Relaxed structures: TiRuIr6

In TiRuIr6, every Ti atom was replaced by V, Zr or Hf. Each began in the structure of TiRuIr6, and the atoms and the lattice relaxed within its symmetry.

TiRuIr6 (P4/mmm), relaxed in PBEsol (our DFT code):
{"group": "P4/mmm", "cell": {"a": 5.406, "c": 3.833}, "sites": [["Ir", "2f", 0, 0.5, 0], ["Ir", "4k", 0.2534, 0.2534, 0.5], ["Ru", "1c", 0.5, 0.5, 0], ["Ti", "1a", 0, 0, 0]]}

TiRuIr6 (P4/mmm), relaxed in AM05 (VASP):
{"group": "P4/mmm", "cell": {"a": 5.396, "c": 3.824}, "sites": [["Ir", "2f", 0, 0.5, 0], ["Ir", "4k", 0.2537, 0.2537, 0.5], ["Ru", "1c", 0.5, 0.5, 0], ["Ti", "1a", 0, 0, 0]]}

TiRuIr6 (P4/mmm), relaxed in SCAN (VASP):
{"group": "P4/mmm", "cell": {"a": 5.361, "c": 3.795}, "sites": [["Ir", "2f", 0, 0.5, 0], ["Ir", "4k", 0.2544, 0.2544, 0.5], ["Ru", "1c", 0.5, 0.5, 0], ["Ti", "1a", 0, 0, 0]]}

TiRuIr6 (P4/mmm), relaxed in OFR2 (VASP):
{"group": "P4/mmm", "cell": {"a": 5.419, "c": 3.84}, "sites": [["Ir", "2f", 0, 0.5, 0], ["Ir", "4k", 0.2534, 0.2534, 0.5], ["Ru", "1c", 0.5, 0.5, 0], ["Ti", "1a", 0, 0, 0]]}

TiRuIr6 (P4/mmm), relaxed in HISS (our DFT code):
{"group": "P4/mmm", "cell": {"a": 5.389, "c": 3.809}, "sites": [["Ir", "2f", 0, 0.5, 0], ["Ir", "4k", 0.2543, 0.2543, 0.5], ["Ru", "1c", 0.5, 0.5, 0], ["Ti", "1a", 0, 0, 0]]}

TiRuIr6 (P4/mmm), relaxed in HSE06 (our DFT code):
{"group": "P4/mmm", "cell": {"a": 5.408, "c": 3.822}, "sites": [["Ir", "2f", 0, 0.5, 0], ["Ir", "4k", 0.2538, 0.2538, 0.5], ["Ru", "1c", 0.5, 0.5, 0], ["Ti", "1a", 0, 0, 0]]}

TiRuIr6 (P4/mmm), relaxed in vdW-DF (SIESTA):
{"group": "P4/mmm", "cell": {"a": 5.526, "c": 3.919}, "sites": [["Ir", "2f", 0, 0.5, 0], ["Ir", "4k", 0.2529, 0.2529, 0.5], ["Ru", "1c", 0.5, 0.5, 0], ["Ti", "1a", 0, 0, 0]]}

VRuIr6 (P4/mmm), relaxed in AM05 (VASP):
{"group": "P4/mmm", "cell": {"a": 5.367, "c": 3.801}, "sites": [["Ir", "2f", 0, 0.5, 0], ["Ir", "4k", 0.2493, 0.2493, 0.5], ["Ru", "1c", 0.5, 0.5, 0], ["V", "1a", 0, 0, 0]]}

VRuIr6 (P4/mmm), relaxed in SCAN (VASP):
{"group": "P4/mmm", "cell": {"a": 5.331, "c": 3.768}, "sites": [["Ir", "2f", 0, 0.5, 0], ["Ir", "4k", 0.2493, 0.2493, 0.5], ["Ru", "1c", 0.5, 0.5, 0], ["V", "1a", 0, 0, 0]]}

VRuIr6 (P4/mmm), relaxed in OFR2 (VASP):
{"group": "P4/mmm", "cell": {"a": 5.391, "c": 3.815}, "sites": [["Ir", "2f", 0, 0.5, 0], ["Ir", "4k", 0.249, 0.249, 0.5], ["Ru", "1c", 0.5, 0.5, 0], ["V", "1a", 0, 0, 0]]}

VRuIr6 (P4/mmm), relaxed in HSE06 (our DFT code):
{"group": "P4/mmm", "cell": {"a": 5.375, "c": 3.798}, "sites": [["Ir", "2f", 0, 0.5, 0], ["Ir", "4k", 0.2489, 0.2489, 0.5], ["Ru", "1c", 0.5, 0.5, 0], ["V", "1a", 0, 0, 0]]}

ZrRuIr6 (P4/mmm), relaxed in PBEsol (our DFT code):
{"group": "P4/mmm", "cell": {"a": 5.497, "c": 3.867}, "sites": [["Ir", "2f", 0, 0.5, 0], ["Ir", "4k", 0.2603, 0.2603, 0.5], ["Ru", "1c", 0.5, 0.5, 0], ["Zr", "1a", 0, 0, 0]]}

ZrRuIr6 (P4/mmm), relaxed in AM05 (VASP):
{"group": "P4/mmm", "cell": {"a": 5.486, "c": 3.857}, "sites": [["Ir", "2f", 0, 0.5, 0], ["Ir", "4k", 0.2604, 0.2604, 0.5], ["Ru", "1c", 0.5, 0.5, 0], ["Zr", "1a", 0, 0, 0]]}

ZrRuIr6 (P4/mmm), relaxed in SCAN (VASP):
{"group": "P4/mmm", "cell": {"a": 5.466, "c": 3.83}, "sites": [["Ir", "2f", 0, 0.5, 0], ["Ir", "4k", 0.2623, 0.2623, 0.5], ["Ru", "1c", 0.5, 0.5, 0], ["Zr", "1a", 0, 0, 0]]}

ZrRuIr6 (P4/mmm), relaxed in OFR2 (VASP):
{"group": "P4/mmm", "cell": {"a": 5.511, "c": 3.874}, "sites": [["Ir", "2f", 0, 0.5, 0], ["Ir", "4k", 0.2605, 0.2605, 0.5], ["Ru", "1c", 0.5, 0.5, 0], ["Zr", "1a", 0, 0, 0]]}

ZrRuIr6 (P4/mmm), relaxed in HSE06 (our DFT code):
{"group": "P4/mmm", "cell": {"a": 5.501, "c": 3.859}, "sites": [["Ir", "2f", 0, 0.5, 0], ["Ir", "4k", 0.261, 0.261, 0.5], ["Ru", "1c", 0.5, 0.5, 0], ["Zr", "1a", 0, 0, 0]]}

HfRuIr6 (P4/mmm), relaxed in PBEsol (our DFT code):
{"group": "P4/mmm", "cell": {"a": 5.488, "c": 3.863}, "sites": [["Hf", "1a", 0, 0, 0], ["Ir", "2f", 0, 0.5, 0], ["Ir", "4k", 0.2595, 0.2595, 0.5], ["Ru", "1c", 0.5, 0.5, 0]]}

HfRuIr6 (P4/mmm), relaxed in AM05 (VASP):
{"group": "P4/mmm", "cell": {"a": 5.473, "c": 3.853}, "sites": [["Hf", "1a", 0, 0, 0], ["Ir", "2f", 0, 0.5, 0], ["Ir", "4k", 0.2594, 0.2594, 0.5], ["Ru", "1c", 0.5, 0.5, 0]]}

HfRuIr6 (P4/mmm), relaxed in SCAN (VASP):
{"group": "P4/mmm", "cell": {"a": 5.442, "c": 3.823}, "sites": [["Hf", "1a", 0, 0, 0], ["Ir", "2f", 0, 0.5, 0], ["Ir", "4k", 0.2604, 0.2604, 0.5], ["Ru", "1c", 0.5, 0.5, 0]]}

HfRuIr6 (P4/mmm), relaxed in OFR2 (VASP):
{"group": "P4/mmm", "cell": {"a": 5.495, "c": 3.869}, "sites": [["Hf", "1a", 0, 0, 0], ["Ir", "2f", 0, 0.5, 0], ["Ir", "4k", 0.2592, 0.2592, 0.5], ["Ru", "1c", 0.5, 0.5, 0]]}

HfRuIr6 (P4/mmm), relaxed in HISS (our DFT code):
{"group": "P4/mmm", "cell": {"a": 5.475, "c": 3.844}, "sites": [["Hf", "1a", 0, 0, 0], ["Ir", "2f", 0, 0.5, 0], ["Ir", "4k", 0.2602, 0.2602, 0.5], ["Ru", "1c", 0.5, 0.5, 0]]}

HfRuIr6 (P4/mmm), relaxed in HSE06 (our DFT code):
{"group": "P4/mmm", "cell": {"a": 5.495, "c": 3.854}, "sites": [["Hf", "1a", 0, 0, 0], ["Ir", "2f", 0, 0.5, 0], ["Ir", "4k", 0.2605, 0.2605, 0.5], ["Ru", "1c", 0.5, 0.5, 0]]}

HfRuIr6 (P4/mmm), relaxed in vdW-DF (SIESTA):
{"group": "P4/mmm", "cell": {"a": 5.606, "c": 3.953}, "sites": [["Hf", "1a", 0, 0, 0], ["Ir", "2f", 0, 0.5, 0], ["Ir", "4k", 0.2588, 0.2588, 0.5], ["Ru", "1c", 0.5, 0.5, 0]]}
